Relaxed structures: Ti2WRu3

A uniaxial stress strained Ti2WRu3 along [100]. Positive strain is tensile. Indices refer to the conventional cell of the ordered crystal (Cmmm). On the cubic axes of the simpler crystal in which Ti and W aren't told apart, [100] is of the type <110>. The atoms and the rest of the lattice relaxed, so that the only stress is the imposed one.

Ti2WRu3 (Cmmm), unstable to distortion according to a learned potential, relaxed in PBE (VASP):
{"group": "Cmmm", "cell": {"a": 4.405, "b": 13.234, "c": 3.044}, "sites": [["Ru", "2c", 0, 0.5, 0.5], ["Ru", "4j", 0, 0.1696, 0.5], ["Ti", "4i", 0, 0.3349, 0], ["W", "2a", 0, 0, 0]]}

Ti2WRu3 (Cmmm), -0.5% uniaxial strain along [100], relaxed in PBE (VASP):
{"group": "Cmmm", "cell": {"a": 4.383, "b": 13.249, "c": 3.051}, "sites": [["Ru", "2c", 0, 0.5, 0.5], ["Ru", "4j", 0, 0.1695, 0.5], ["Ti", "4i", 0, 0.3349, 0], ["W", "2a", 0, 0, 0]]}

Ti2WRu3 (Cmmm), -1% uniaxial strain along [100], relaxed in PBE (VASP):
{"group": "Cmmm", "cell": {"a": 4.361, "b": 13.262, "c": 3.059}, "sites": [["Ru", "2c", 0, 0.5, 0.5], ["Ru", "4j", 0, 0.1695, 0.5], ["Ti", "4i", 0, 0.335, 0], ["W", "2a", 0, 0, 0]]}

Ti2WRu3 (Cmmm), -1.5% uniaxial strain along [100], relaxed in PBE (VASP):
{"group": "Cmmm", "cell": {"a": 4.339, "b": 13.274, "c": 3.068}, "sites": [["Ru", "2c", 0, 0.5, 0.5], ["Ru", "4j", 0, 0.1694, 0.5], ["Ti", "4i", 0, 0.335, 0], ["W", "2a", 0, 0, 0]]}

Ti2WRu3 (Cmmm), -1.5% uniaxial strain along [100], other dimensions held, relaxed in PBE (VASP):
{"group": "Cmmm", "cell": {"a": 4.339, "b": 13.234, "c": 3.044}, "sites": [["Ru", "2c", 0, 0.5, 0.5], ["Ru", "4j", 0, 0.1697, 0.5], ["Ti", "4i", 0, 0.335, 0], ["W", "2a", 0, 0, 0]]}
